Relaxed structures from a DFT study of Ru on Ta's site in Ta3N5 (Cmcm)

They can include metastable forms and reference structures, such as a clean host or a free molecule. Learned potentials proposed many of the starting structures, and made any amorphous part.

A periodic cell (N100RuTa59, atomic moments summing to 2.7 μB), relaxed in r2SCAN:
160
Lattice="5.8084 -5.1308 10.2984 5.8084 -5.1308 -10.2984 13.553 5.1308 0" pbc="T T T"
Ta 15.489 -1.367 -9.678
N 13.555 -1.971 -9.535
N 5.807 -4.643 -9.047
Ta 9.681 -3.111 -7.724
Ta 13.551 -3.115 -7.723
N 11.618 -2.432 -7.723
N 15.492 -2.433 -7.722
N 9.687 -4.653 -6.38
N 13.556 -4.652 -6.374
N 15.484 0.479 -6.378
N 5.806 -4.609 -6.35
N 9.685 -1.978 -5.906
N 13.554 -1.974 -5.91
N 17.428 -1.959 -5.907
N 21.295 -1.957 -5.906
Ta 9.683 -6.502 -5.77
Ta 7.748 -1.383 -5.758
Ta 11.618 -1.372 -5.764
Ta 15.489 -1.371 -5.769
Ta 19.362 -1.35 -5.749
Ru 5.808 -3.738 -4.555
Ta 9.682 -3.776 -4.532
Ta 13.555 -3.765 -4.529
Ta 17.43 -3.755 -4.526
Ta 15.489 1.355 -4.531
N 3.873 -3.191 -4.393
N 7.746 -3.189 -4.395
N 11.622 -3.162 -4.387
N 15.494 -3.164 -4.387
N 19.362 -3.123 -4.393
N 13.549 1.97 -4.383
N 9.692 -5.622 -3.925
N 13.555 -5.618 -3.923
N 7.758 -0.49 -3.921
N 11.617 -0.484 -3.921
N 15.479 -0.49 -3.923
N 19.364 -0.434 -3.916
N 11.617 -7.839 -2.568
Ta 9.683 -7.151 -2.572
Ta 13.557 -7.153 -2.572
N 5.808 -2.707 -2.585
N 9.681 -2.708 -2.58
N 13.554 -2.705 -2.572
N 17.427 -2.693 -2.572
N 21.296 -2.693 -2.571
Ta 3.883 -2.034 -2.587
Ta 7.74 -2.034 -2.589
Ta 11.62 -2.022 -2.575
Ta 15.493 -2.019 -2.571
Ta 19.364 -1.983 -2.572
N 11.615 2.432 -2.571
N 15.487 2.425 -2.577
Ta 13.557 3.112 -2.571
N 9.683 -5.613 -1.225
N 13.558 -5.614 -1.225
N 17.431 -5.612 -1.224
N 21.296 -5.612 -1.223
N 3.882 -0.489 -1.226
N 7.742 -0.489 -1.227
N 11.62 -0.482 -1.223
N 15.488 -0.482 -1.222
N 19.361 -0.473 -1.221
N 9.68 -8.292 -0.756
N 13.554 -8.293 -0.757
N 3.871 -3.159 -0.759
N 7.746 -3.159 -0.76
N 11.617 -3.159 -0.759
N 15.491 -3.161 -0.758
N 19.361 -3.148 -0.772
N 9.681 1.97 -0.758
N 13.553 1.976 -0.755
Ta 11.617 -8.89 -0.61
Ta 5.808 -3.752 -0.623
Ta 9.681 -3.76 -0.619
Ta 13.553 -3.761 -0.618
Ta 17.427 -3.759 -0.62
Ta 21.295 -3.759 -0.619
Ta 7.744 1.361 -0.62
Ta 11.617 1.369 -0.616
Ta 15.488 1.371 -0.617
Ta 9.679 -6.496 0.618
Ta 13.56 -6.498 0.618
Ta 17.429 -6.499 0.618
Ta 3.873 -1.368 0.617
Ta 7.746 -1.37 0.616
Ta 11.619 -1.367 0.621
Ta 15.488 -1.366 0.622
Ta 19.36 -1.367 0.624
Ta 13.554 3.767 0.628
N 11.618 -7.095 0.759
N 15.493 -7.101 0.762
N 5.809 -1.971 0.763
N 9.683 -1.971 0.764
N 13.553 -1.971 0.764
N 17.425 -1.968 0.764
N 21.296 -1.968 0.762
N 11.618 3.163 0.765
N 15.489 3.162 0.765
N 5.807 -4.648 1.227
N 9.678 -4.647 1.226
N 13.554 -4.648 1.227
N 17.429 -4.646 1.225
N 21.292 -4.645 1.225
N 3.869 0.483 1.226
N 7.745 0.481 1.226
N 11.62 0.486 1.229
N 15.484 0.486 1.23
Ta 11.614 -8.222 2.573
N 9.681 -7.548 2.577
N 13.555 -7.548 2.578
Ta 5.808 -3.115 2.575
Ta 9.68 -3.116 2.579
Ta 13.55 -3.116 2.579
Ta 17.421 -3.113 2.577
Ta 21.293 -3.11 2.576
N 3.873 -2.434 2.576
N 7.748 -2.434 2.576
N 11.619 -2.43 2.578
N 15.488 -2.43 2.578
N 19.362 -2.428 2.576
Ta 11.617 2.023 2.579
Ta 15.485 2.024 2.579
N 13.554 2.722 2.589
N 5.809 -4.651 3.928
N 9.688 -4.656 3.929
N 13.547 -4.656 3.929
N 17.423 -4.649 3.926
N 11.624 0.488 3.929
N 15.48 0.489 3.93
N 11.617 -7.108 4.416
N 5.811 -1.975 4.391
N 9.684 -1.974 4.393
N 13.553 -1.973 4.392
N 17.422 -1.968 4.39
N 21.294 -1.977 4.394
Ta 9.678 -6.512 4.541
Ta 7.746 -1.372 4.532
Ta 11.619 -1.367 4.535
Ta 15.486 -1.365 4.534
Ta 19.36 -1.372 4.538
Ta 5.809 -3.764 5.77
Ta 9.683 -3.768 5.77
Ta 13.554 -3.767 5.769
Ta 17.425 -3.762 5.769
Ta 15.487 1.376 5.773
N 3.871 -3.166 5.912
N 7.746 -3.165 5.913
N 11.618 -3.163 5.913
N 15.488 -3.158 5.913
N 9.672 -5.622 6.378
N 11.627 -0.479 6.377
N 15.479 -0.477 6.378
N 19.362 -0.484 6.38
N 9.682 -2.703 7.726
N 13.553 -2.704 7.726
Ta 11.622 -2.019 7.727
Ta 15.491 -2.017 7.727
N 19.364 -0.479 9.086
N 11.618 -3.161 9.539
Ta 9.683 -3.769 9.678

A periodic cell (N100RuTa59, charge +2, atomic moments summing to 0.9 μB), relaxed in r2SCAN:
160
Lattice="5.8084 -5.1308 10.2984 5.8084 -5.1308 -10.2984 13.553 5.1308 0" pbc="T T T"
Ta 15.492 -1.365 -9.68
N 13.555 -1.957 -9.531
N 5.818 -4.641 -9.038
Ta 9.672 -3.101 -7.718
Ta 13.531 -3.107 -7.718
N 11.606 -2.414 -7.718
N 15.48 -2.435 -7.722
N 9.686 -4.64 -6.375
N 13.548 -4.636 -6.37
N 15.477 0.492 -6.374
N 5.81 -4.602 -6.282
Ta 19.36 -1.413 -5.953
N 9.663 -1.974 -5.89
N 13.54 -1.96 -5.905
N 17.411 -1.924 -5.914
N 21.313 -1.927 -5.913
Ta 9.693 -6.483 -5.761
Ta 7.719 -1.354 -5.774
Ta 11.597 -1.358 -5.763
Ta 15.469 -1.356 -5.763
Ta 9.67 -3.76 -4.53
Ta 13.547 -3.75 -4.526
Ta 17.43 -3.718 -4.522
Ta 15.504 1.369 -4.53
Ru 5.811 -3.857 -4.417
N 3.94 -3.18 -4.407
N 7.677 -3.179 -4.404
N 11.605 -3.164 -4.386
N 15.496 -3.151 -4.383
N 19.363 -2.972 -4.402
N 13.564 1.97 -4.387
N 9.682 -5.606 -3.919
N 13.558 -5.601 -3.919
N 7.748 -0.472 -3.93
N 11.608 -0.472 -3.923
N 15.493 -0.475 -3.92
N 19.359 -0.293 -3.75
N 11.621 -7.828 -2.568
Ta 9.694 -7.141 -2.561
Ta 13.563 -7.134 -2.572
N 5.81 -2.716 -2.626
N 9.657 -2.685 -2.599
N 13.545 -2.681 -2.578
N 17.421 -2.69 -2.556
N 21.304 -2.692 -2.556
Ta 3.88 -1.988 -2.582
Ta 7.744 -1.985 -2.579
Ta 11.61 -2.003 -2.58
Ta 15.481 -2.009 -2.564
N 15.513 2.442 -2.597
N 11.625 2.452 -2.576
Ta 13.563 3.122 -2.583
Ta 19.365 -2.069 -2.445
N 9.675 -5.602 -1.221
N 13.549 -5.598 -1.223
N 17.411 -5.599 -1.218
N 21.319 -5.601 -1.219
N 3.89 -0.469 -1.224
N 7.732 -0.468 -1.223
N 11.619 -0.466 -1.226
N 15.492 -0.471 -1.22
N 19.364 -0.475 -1.248
N 13.56 -8.274 -0.756
N 15.473 -3.151 -0.753
N 3.885 -3.143 -0.768
N 7.731 -3.14 -0.767
N 11.6 -3.143 -0.769
N 9.688 1.986 -0.762
N 13.568 1.988 -0.771
N 9.695 -8.283 -0.749
N 19.362 -3.17 -0.743
Ta 11.635 -8.869 -0.594
Ta 17.386 -3.764 -0.595
Ta 21.338 -3.764 -0.595
Ta 5.81 -3.737 -0.579
Ta 9.668 -3.747 -0.617
Ta 13.533 -3.75 -0.614
Ta 7.747 1.388 -0.617
Ta 11.624 1.384 -0.626
Ta 15.503 1.381 -0.621
Ta 9.681 -6.479 0.625
Ta 13.558 -6.479 0.621
Ta 17.424 -6.492 0.626
Ta 7.747 -1.352 0.623
Ta 11.612 -1.353 0.617
Ta 15.483 -1.358 0.625
Ta 3.875 -1.349 0.615
Ta 13.559 3.788 0.584
Ta 19.362 -1.384 0.659
N 11.619 -7.088 0.767
N 15.489 -7.092 0.762
N 5.809 -1.98 0.769
N 9.676 -1.956 0.76
N 13.547 -1.952 0.76
N 17.421 -1.963 0.764
N 21.302 -1.965 0.762
N 11.631 3.173 0.769
N 15.492 3.175 0.77
N 5.816 -4.653 1.219
N 9.675 -4.628 1.224
N 13.542 -4.628 1.227
N 17.412 -4.638 1.237
N 21.312 -4.644 1.235
N 3.876 0.494 1.227
N 7.733 0.496 1.227
N 11.609 0.5 1.226
N 15.507 0.499 1.226
Ta 11.619 -8.208 2.584
N 9.681 -7.543 2.573
N 13.555 -7.538 2.572
Ta 5.828 -3.107 2.6
Ta 9.686 -3.097 2.582
Ta 13.545 -3.095 2.579
Ta 17.41 -3.097 2.587
Ta 21.308 -3.101 2.585
N 3.886 -2.435 2.578
N 7.751 -2.416 2.58
N 11.617 -2.401 2.579
N 15.486 -2.407 2.582
N 19.365 -2.404 2.568
Ta 11.569 2.018 2.567
Ta 15.542 2.019 2.569
N 13.557 2.742 2.601
N 5.827 -4.642 3.926
N 9.696 -4.63 3.925
N 13.544 -4.628 3.926
N 17.411 -4.634 3.928
N 11.625 0.516 3.936
N 15.486 0.514 3.936
N 11.617 -7.081 4.373
N 5.815 -1.969 4.392
N 9.687 -1.952 4.399
N 13.556 -1.951 4.393
N 17.43 -1.952 4.394
N 21.313 -1.974 4.404
Ta 9.707 -6.487 4.525
Ta 7.754 -1.354 4.538
Ta 19.373 -1.364 4.541
Ta 11.625 -1.342 4.541
Ta 15.488 -1.344 4.541
Ta 5.817 -3.749 5.777
Ta 9.688 -3.744 5.769
Ta 13.557 -3.741 5.767
Ta 17.427 -3.749 5.77
Ta 15.489 1.411 5.777
N 3.868 -3.154 5.917
N 7.749 -3.15 5.915
N 11.622 -3.131 5.912
N 15.493 -3.131 5.911
N 9.684 -5.606 6.368
N 19.366 -0.474 6.378
N 11.663 -0.442 6.383
N 15.45 -0.444 6.383
N 9.687 -2.685 7.725
N 13.558 -2.683 7.727
Ta 11.627 -1.996 7.725
Ta 15.493 -1.998 7.723
N 19.375 -0.461 9.077
N 11.622 -3.14 9.538
Ta 9.689 -3.74 9.682

A periodic cell (N50RuTa29, charge -3), relaxed in r2SCAN:
80
Lattice="0 -10.2616 0 0 0 10.2984 -9.6807 -5.1308 0" pbc="T T T"
Ta -7.747 -11.616 0.616
Ta -3.859 -11.627 0.628
Ta -5.809 -6.498 0.634
Ta -1.918 -6.487 0.615
N -9.679 -12.202 0.739
Ta -9.676 -6.488 0.656
N -5.803 -12.225 0.76
N -7.744 -7.088 0.767
N -3.873 -7.094 0.758
N -1.937 -1.959 0.765
N -7.762 -9.775 1.239
N -3.881 -9.773 1.229
N -0.005 -9.751 1.199
N -5.801 -4.641 1.23
N -1.922 -4.644 1.235
N -0.003 -2.478 2.55
N -7.727 -12.668 2.574
Ta -7.782 -8.248 2.596
Ta -3.887 -8.225 2.573
Ta -0.009 -8.215 2.618
N -5.824 -7.55 2.569
N -1.954 -7.542 2.575
Ta -5.814 -3.092 2.583
Ta -1.921 -3.116 2.596
N -3.857 -2.413 2.571
N -0.004 -9.771 3.755
N -7.693 -9.771 3.945
N -3.872 -9.772 3.917
N -5.806 -4.641 3.92
N -1.994 -4.645 3.942
N -5.775 -12.224 4.368
N -9.678 -12.1 4.358
N -7.772 -7.051 4.4
N -3.902 -7.088 4.368
N -1.908 -1.934 4.399
Ta -3.845 -11.623 4.539
Ta -5.825 -6.49 4.542
Ta -7.742 -11.671 4.577
Ta -1.938 -6.544 4.577
Ta -9.672 -6.334 4.671
Ru -0.001 -8.867 5.63
Ta -7.758 -8.895 5.756
Ta -3.88 -8.886 5.757
Ta -5.805 -3.757 5.768
Ta -1.922 -3.764 5.751
N -7.697 -13.405 5.884
N -9.677 -8.328 5.922
N -5.822 -8.273 5.911
N -1.984 -8.273 5.896
N -3.854 -3.144 5.909
N -7.724 -10.739 6.397
N -3.871 -10.738 6.382
N -5.793 -5.608 6.381
N -1.94 -5.61 6.397
N -9.675 -5.582 6.484
N -5.784 -12.968 7.737
N -9.672 -12.913 7.723
Ta -7.755 -12.313 7.693
Ta -3.852 -12.277 7.722
N -3.894 -7.846 7.74
Ta -1.893 -7.187 7.688
Ta -9.672 -7.1 7.699
Ta -5.804 -7.148 7.728
N -1.936 -2.702 7.747
N -7.734 -7.85 7.755
N -7.723 -10.744 9.074
N -3.869 -10.738 9.075
N -9.671 -5.62 9.106
N -5.805 -5.608 9.076
N -1.949 -5.615 9.073
N -7.738 -13.427 9.534
N -1.936 -8.3 9.53
N -5.811 -8.284 9.562
N -3.865 -3.155 9.555
N 0.001 -3.163 9.565
Ta -7.762 -8.886 9.667
Ta -3.878 -8.882 9.67
Ta -0.002 -8.905 9.669
Ta -5.81 -3.753 9.678
Ta -1.925 -3.76 9.666

A periodic cell (N100RuTa59, charge -3), relaxed in r2SCAN:
160
Lattice="5.8084 -5.1308 10.2984 5.8084 -5.1308 -10.2984 13.553 5.1308 0" pbc="T T T"
Ta 15.492 -1.36 -9.676
N 13.559 -1.969 -9.542
N 5.81 -4.629 -9.111
Ta 9.686 -3.105 -7.727
Ta 13.565 -3.106 -7.727
N 11.632 -2.426 -7.734
N 15.499 -2.42 -7.719
N 5.805 -4.635 -6.543
N 9.691 -4.647 -6.387
N 13.556 -4.648 -6.379
N 15.486 0.482 -6.38
N 9.71 -1.971 -5.93
N 13.562 -1.974 -5.913
N 17.446 -1.937 -5.889
N 21.275 -1.93 -5.889
Ta 9.667 -6.489 -5.768
Ta 11.624 -1.376 -5.76
Ta 15.503 -1.36 -5.762
Ta 7.743 -1.415 -5.734
Ta 19.361 -1.201 -5.638
Ru 5.807 -3.753 -4.658
Ta 9.679 -3.757 -4.534
Ta 13.561 -3.757 -4.534
Ta 17.442 -3.75 -4.522
Ta 15.493 1.372 -4.53
N 3.827 -3.152 -4.408
N 7.791 -3.15 -4.412
N 15.493 -3.159 -4.387
N 19.359 -3.193 -4.374
N 11.635 -3.147 -4.387
N 13.536 1.982 -4.389
N 9.679 -5.614 -3.926
N 13.556 -5.612 -3.927
N 7.755 -0.487 -3.903
N 11.616 -0.48 -3.914
N 15.486 -0.486 -3.919
N 19.359 -0.462 -3.808
N 11.618 -7.821 -2.584
Ta 9.674 -7.141 -2.581
Ta 13.558 -7.149 -2.575
N 9.699 -2.715 -2.565
N 13.559 -2.712 -2.567
N 17.414 -2.715 -2.56
N 21.304 -2.712 -2.562
Ta 3.903 -2.067 -2.616
Ta 7.721 -2.066 -2.616
Ta 11.618 -2.027 -2.571
Ta 15.497 -2.014 -2.574
Ta 19.36 -1.967 -2.608
N 11.61 2.424 -2.568
N 15.473 2.416 -2.564
Ta 13.558 3.106 -2.569
N 5.811 -2.682 -2.55
N 9.678 -5.609 -1.229
N 13.566 -5.61 -1.231
N 17.433 -5.613 -1.226
N 21.3 -5.611 -1.223
N 3.869 -0.494 -1.23
N 7.753 -0.494 -1.228
N 11.619 -0.484 -1.217
N 15.483 -0.479 -1.218
N 19.358 -0.485 -1.176
N 9.678 -8.284 -0.761
N 13.558 -8.29 -0.768
N 3.868 -3.169 -0.758
N 7.751 -3.168 -0.756
N 9.681 1.969 -0.757
N 13.546 1.969 -0.753
N 11.624 -3.16 -0.748
N 15.489 -3.155 -0.749
N 19.357 -3.164 -0.734
Ta 11.613 -8.893 -0.625
Ta 5.808 -3.764 -0.636
Ta 9.684 -3.762 -0.619
Ta 13.56 -3.763 -0.615
Ta 17.436 -3.753 -0.622
Ta 21.283 -3.748 -0.622
Ta 7.749 1.352 -0.627
Ta 11.617 1.369 -0.607
Ta 15.486 1.376 -0.612
Ta 9.688 -6.504 0.623
Ta 13.551 -6.506 0.623
Ta 17.429 -6.499 0.617
Ta 3.871 -1.368 0.604
Ta 7.747 -1.372 0.604
Ta 11.616 -1.365 0.63
Ta 15.481 -1.357 0.627
Ta 19.356 -1.361 0.639
Ta 13.551 3.78 0.631
N 11.62 -7.08 0.73
N 15.498 -7.102 0.751
N 5.808 -1.963 0.763
N 9.682 -1.97 0.771
N 13.55 -1.968 0.773
N 17.415 -1.968 0.77
N 21.293 -1.968 0.763
N 11.616 3.167 0.761
N 15.487 3.168 0.76
N 13.555 -4.65 1.228
N 17.418 -4.651 1.231
N 5.802 -4.638 1.245
N 9.685 -4.649 1.229
N 21.296 -4.646 1.23
N 3.874 0.483 1.22
N 7.751 0.481 1.224
N 11.617 0.487 1.236
N 15.478 0.492 1.237
Ta 11.617 -8.218 2.609
N 9.667 -7.535 2.569
N 13.573 -7.534 2.565
Ta 5.794 -3.105 2.575
Ta 9.671 -3.13 2.589
Ta 13.551 -3.13 2.591
Ta 17.416 -3.116 2.578
Ta 21.295 -3.106 2.579
N 3.864 -2.422 2.584
N 7.744 -2.433 2.579
N 11.615 -2.444 2.583
N 15.481 -2.43 2.58
N 19.348 -2.439 2.579
Ta 11.646 2.043 2.595
Ta 15.456 2.046 2.594
N 13.552 2.692 2.557
N 9.64 -4.656 3.939
N 13.593 -4.655 3.939
N 5.796 -4.644 3.928
N 17.428 -4.649 3.93
N 11.615 0.494 3.928
N 15.485 0.498 3.93
N 11.62 -6.996 4.357
N 5.808 -1.964 4.395
N 9.682 -1.963 4.391
N 13.549 -1.959 4.392
N 17.412 -1.964 4.386
N 21.271 -1.968 4.374
Ta 7.742 -1.368 4.53
Ta 11.613 -1.36 4.535
Ta 15.483 -1.355 4.537
Ta 19.355 -1.369 4.539
Ta 9.685 -6.546 4.565
Ta 5.805 -3.759 5.767
Ta 9.68 -3.782 5.759
Ta 13.558 -3.78 5.759
Ta 17.424 -3.762 5.769
Ta 15.474 1.384 5.778
N 3.871 -3.161 5.907
N 7.748 -3.164 5.911
N 11.619 -3.171 5.909
N 15.486 -3.156 5.913
N 9.682 -5.619 6.396
N 11.612 -0.484 6.375
N 15.494 -0.479 6.377
N 19.364 -0.479 6.379
N 9.685 -2.694 7.724
N 13.555 -2.696 7.728
Ta 11.621 -2.02 7.724
Ta 15.491 -2.016 7.729
N 19.357 -0.484 9.06
N 11.621 -3.168 9.534
Ta 9.683 -3.778 9.67

A periodic cell (N50RuTa29, charge +3, net moment 2 μB), relaxed in HSE06:
80
Lattice="0 -10.2616 0 0 0 10.2984 -9.6807 -5.1308 0" pbc="T T T"
Ta -7.737 -11.627 0.601
Ta -3.882 -11.631 0.596
Ta -9.623 -6.481 0.608
Ta -5.752 -6.489 0.605
Ta -1.921 -6.52 0.675
N -1.909 -1.977 0.739
N -9.663 -12.256 0.765
N -5.812 -12.249 0.757
N -7.7 -7.106 0.752
N -3.842 -7.122 0.78
N -9.661 -14.916 1.196
N -7.68 -9.772 1.203
N -3.842 -9.786 1.211
N -5.833 -4.654 1.206
N -1.99 -4.64 1.225
Ta -7.634 -8.265 2.547
N -9.649 -7.517 2.536
Ta -2 -3.091 2.531
Ta -9.651 -13.41 2.617
N -7.754 -12.691 2.583
Ta -3.819 -8.294 2.611
N -5.737 -7.604 2.59
N -1.906 -7.547 2.562
Ta -5.833 -3.127 2.562
N -3.885 -2.446 2.555
N -7.766 -9.752 3.934
N -5.72 -4.665 3.915
N -1.853 -4.584 3.894
N -9.584 -14.929 3.985
N -3.789 -9.804 3.955
N -7.685 -7.079 4.346
Ta -9.63 -6.576 4.259
N -5.822 -12.258 4.368
N -0.026 -7.115 4.407
Ta -1.885 -6.373 4.415
N -1.94 -1.996 4.371
Ta -3.895 -11.655 4.524
Ta -7.751 -11.612 4.529
N -3.772 -7.19 4.485
Ta -5.741 -6.488 4.517
Ru -9.534 -13.976 5.766
Ta -4.046 -8.931 5.815
Ta -7.808 -8.842 5.754
Ta -5.787 -3.769 5.762
Ta -1.916 -3.678 5.789
N -7.693 -13.377 5.897
N -5.865 -8.349 5.918
N -9.672 -7.969 5.912
N -3.836 -3.177 5.899
N -1.804 -9.454 6.188
N -1.884 -5.652 6.284
N -5.809 -5.637 6.341
N -4.118 -10.806 6.357
N -7.836 -10.696 6.356
N -1.017 -10.267 6.538
N -3.758 -7.811 7.571
N -5.804 -12.987 7.708
Ta -3.909 -12.281 7.713
Ta -7.761 -12.238 7.691
N -7.72 -7.771 7.744
N -0.022 -7.737 7.688
Ta -5.776 -7.118 7.737
N -1.945 -2.748 7.736
Ta -1.874 -6.947 7.821
Ta -0.003 -2.053 7.895
N -9.637 -5.588 9.019
N -7.712 -10.726 9.072
N -3.813 -10.749 9.073
N -5.754 -5.615 9.074
N -1.876 -5.572 9.113
N -7.748 -13.389 9.503
N -9.655 -8.29 9.511
N -5.731 -8.291 9.491
N -1.913 -8.242 9.547
N -3.886 -3.155 9.548
Ta -9.667 -13.963 9.689
Ta -7.655 -8.89 9.664
Ta -3.808 -8.903 9.699
Ta -5.826 -3.747 9.674
Ta -1.983 -3.705 9.727

A periodic cell (N50RuTa29, charge +2, net moment 1 μB), relaxed in HSE06:
80
Lattice="0 -10.2616 0 0 0 10.2984 -9.6807 -5.1308 0" pbc="T T T"
Ta -7.726 -11.65 0.623
Ta -3.872 -11.642 0.609
Ta -9.672 -6.522 0.626
Ta -5.792 -6.509 0.612
Ta -1.937 -6.52 0.624
N -9.675 -12.269 0.778
N -5.806 -12.258 0.766
N -7.74 -7.131 0.775
N -3.863 -7.126 0.767
N -1.93 -1.998 0.772
N -9.675 -14.938 1.245
N -7.698 -9.794 1.229
N -3.837 -9.794 1.215
N -5.831 -4.664 1.215
N -1.964 -4.665 1.225
N -7.747 -12.697 2.575
Ta -7.669 -8.274 2.574
Ta -3.85 -8.271 2.587
Ta -0.004 -8.229 2.609
N -5.78 -7.597 2.583
N -1.925 -7.565 2.578
N -9.677 -7.54 2.588
Ta -5.835 -3.14 2.586
Ta -2.013 -3.144 2.574
N -3.891 -2.466 2.583
N -7.756 -9.769 3.947
N -3.881 -9.797 3.934
N -5.795 -4.666 3.933
N -1.916 -4.636 3.942
N -9.669 -14.89 4.062
Ta -9.669 -6.592 4.321
N -5.83 -12.267 4.408
N -9.676 -12.234 4.362
N -7.721 -7.091 4.374
N -3.841 -7.133 4.409
N -1.948 -1.959 4.376
Ta -7.769 -11.633 4.543
Ta -3.895 -11.641 4.542
Ta -5.767 -6.509 4.545
Ta -1.895 -6.495 4.542
Ta -7.739 -8.862 5.768
Ta -3.854 -8.91 5.769
Ta -5.823 -3.781 5.769
Ta -1.933 -3.73 5.771
N -7.81 -13.446 5.904
Ru 0 -9.002 5.905
N -5.799 -8.312 5.922
N -1.853 -8.315 5.901
N -9.672 -8.08 5.901
N -3.867 -3.179 5.917
N -3.86 -10.758 6.37
N -7.773 -10.727 6.366
N -5.808 -5.63 6.37
N -1.888 -5.596 6.368
N -9.679 -5.369 6.591
N -9.67 -12.979 7.662
N -5.825 -12.962 7.698
Ta -7.735 -12.259 7.714
Ta -3.872 -12.29 7.727
N -7.731 -7.83 7.744
N -3.837 -7.826 7.694
Ta -5.775 -7.159 7.732
Ta -1.91 -7.125 7.714
N -1.933 -2.704 7.736
Ta -9.66 -7.225 7.868
N -7.742 -10.751 9.086
N -3.859 -10.758 9.085
N -9.669 -5.626 9.069
N -5.805 -5.628 9.086
N -1.927 -5.619 9.088
N -7.757 -13.408 9.529
N -9.671 -8.313 9.548
N -5.776 -8.307 9.528
N -1.907 -8.28 9.526
N -3.887 -3.174 9.527
Ta -9.676 -14.01 9.746
Ta -7.692 -8.916 9.7
Ta -3.841 -8.903 9.69
Ta -5.826 -3.77 9.686
Ta -1.976 -3.78 9.699

A periodic cell (N50RuTa29, charge +1, net moment 2 μB), relaxed in HSE06:
80
Lattice="0 -10.2616 0 0 0 10.2984 -9.6807 -5.1308 0" pbc="T T T"
Ta -7.731 -11.64 0.613
Ta -3.87 -11.633 0.605
Ta -9.678 -6.487 0.631
Ta -5.804 -6.499 0.606
Ta -1.946 -6.506 0.615
N -5.804 -12.245 0.762
N -7.748 -7.114 0.766
N -3.879 -7.114 0.761
N -0.002 -7.108 0.76
N -1.933 -1.982 0.766
N -7.727 -9.778 1.216
N -3.861 -9.783 1.211
N -0.002 -9.781 1.247
N -5.821 -4.651 1.212
N -1.956 -4.646 1.215
N -7.746 -12.688 2.563
Ta -7.725 -8.254 2.571
Ta -3.873 -8.258 2.578
Ta -0.011 -8.215 2.555
N -5.802 -7.58 2.578
N -1.94 -7.554 2.564
Ta -5.83 -3.126 2.577
Ta -1.976 -3.124 2.574
N -3.884 -2.448 2.579
N -0.002 -2.405 2.599
N -7.761 -9.771 3.936
N -3.872 -9.791 3.928
N -5.811 -4.663 3.928
N -1.922 -4.639 3.934
N 0.001 -9.76 3.987
N -5.83 -12.259 4.399
N -7.737 -7.101 4.387
N -3.853 -7.126 4.401
N 0 -7.102 4.353
N -1.947 -1.969 4.388
Ta -7.772 -11.633 4.533
Ta -3.891 -11.637 4.532
Ta -9.677 -6.563 4.455
Ta -5.784 -6.511 4.533
Ta -1.905 -6.499 4.532
Ru -0.004 -8.983 5.746
Ta -7.743 -8.883 5.765
Ta -3.857 -8.897 5.769
Ta -5.831 -3.768 5.761
Ta -1.941 -3.749 5.77
N -7.83 -13.432 5.898
N -5.797 -8.311 5.913
N -1.841 -8.302 5.891
N -9.678 -8.19 5.912
N -3.881 -3.176 5.915
N -3.872 -10.75 6.361
N -7.766 -10.739 6.363
N -5.81 -5.621 6.358
N -1.91 -5.608 6.362
N -9.675 -5.497 6.381
N -5.833 -12.966 7.692
Ta -7.764 -12.273 7.719
Ta -3.877 -12.283 7.718
N -7.738 -7.803 7.72
N -3.838 -7.833 7.686
Ta -5.778 -7.152 7.719
Ta -1.888 -7.138 7.722
N -1.936 -2.678 7.719
N -9.676 -12.966 7.756
Ta -9.664 -7.169 7.804
N -7.751 -10.739 9.08
N -3.873 -10.749 9.076
N -9.674 -5.613 9.083
N -5.801 -5.619 9.074
N -1.922 -5.609 9.078
N -7.744 -13.406 9.543
N -9.678 -8.284 9.524
N -5.794 -8.289 9.518
N -1.932 -8.277 9.54
N -3.882 -3.158 9.52
Ta -7.725 -8.895 9.688
Ta -3.861 -8.895 9.681
Ta -0.001 -8.876 9.678
Ta -5.821 -3.765 9.678
Ta -1.957 -3.763 9.686

A periodic cell (N50RuTa29, net moment 3 μB), relaxed in HSE06:
80
Lattice="0 -10.2616 0 0 0 10.2984 -9.6807 -5.1308 0" pbc="T T T"
Ta -7.736 -11.619 0.611
Ta -3.865 -11.625 0.613
Ta -9.677 -6.486 0.632
Ta -5.806 -6.496 0.615
Ta -1.934 -6.49 0.613
N -9.679 -12.226 0.763
N -5.806 -12.231 0.767
N -7.747 -7.099 0.769
N -3.873 -7.101 0.767
N -1.934 -1.967 0.77
N -7.75 -9.768 1.219
N -3.868 -9.773 1.217
N -0.001 -9.767 1.249
N -5.815 -4.643 1.216
N -1.934 -4.637 1.218
N -7.749 -12.677 2.581
Ta -7.756 -8.243 2.576
Ta -3.881 -8.243 2.575
Ta -0.01 -8.225 2.574
N -5.81 -7.57 2.577
N -1.935 -7.543 2.578
Ta -5.82 -3.111 2.576
Ta -1.944 -3.111 2.577
N -3.873 -2.439 2.578
N -0.001 -2.407 2.587
N -7.762 -9.775 3.94
N -3.872 -9.784 3.928
N -5.806 -4.651 3.926
N -1.916 -4.644 3.938
N -0.005 -9.733 3.977
N -5.81 -12.243 4.388
N -7.747 -7.095 4.386
N -3.873 -7.113 4.389
N -0.003 -7.11 4.418
N -1.933 -1.966 4.388
Ta -7.744 -11.637 4.543
Ta -3.871 -11.635 4.534
Ta -5.805 -6.499 4.535
Ta -1.935 -6.501 4.545
Ta -9.676 -6.491 4.555
Ru -0.004 -8.856 5.742
Ta -7.745 -8.883 5.768
Ta -3.872 -8.897 5.761
Ta -5.809 -3.767 5.765
Ta -1.933 -3.75 5.77
N -7.743 -13.435 5.908
N -5.812 -8.284 5.917
N -1.931 -8.305 5.912
N -9.675 -8.236 5.918
N -3.861 -3.154 5.915
N -7.741 -10.739 6.372
N -3.878 -10.745 6.365
N -5.798 -5.614 6.366
N -1.937 -5.607 6.372
N -9.671 -5.541 6.376
N -9.675 -12.957 7.723
N -5.806 -12.957 7.712
Ta -7.74 -12.28 7.71
Ta -3.859 -12.271 7.721
N -7.743 -7.809 7.73
N -3.865 -7.828 7.716
Ta -9.667 -7.092 7.733
Ta -5.793 -7.141 7.723
Ta -1.912 -7.15 7.712
N -1.927 -2.674 7.723
N -7.747 -10.733 9.079
N -3.867 -10.737 9.08
N -9.677 -5.587 9.096
N -5.802 -5.605 9.081
N -1.923 -5.602 9.078
N -7.74 -13.402 9.537
N -9.678 -8.256 9.527
N -5.805 -8.278 9.535
N -1.933 -8.271 9.537
N -3.868 -3.147 9.532
Ta -7.749 -8.879 9.674
Ta -3.872 -8.882 9.679
Ta 0 -8.867 9.684
Ta -5.81 -3.75 9.681
Ta -1.932 -3.75 9.677
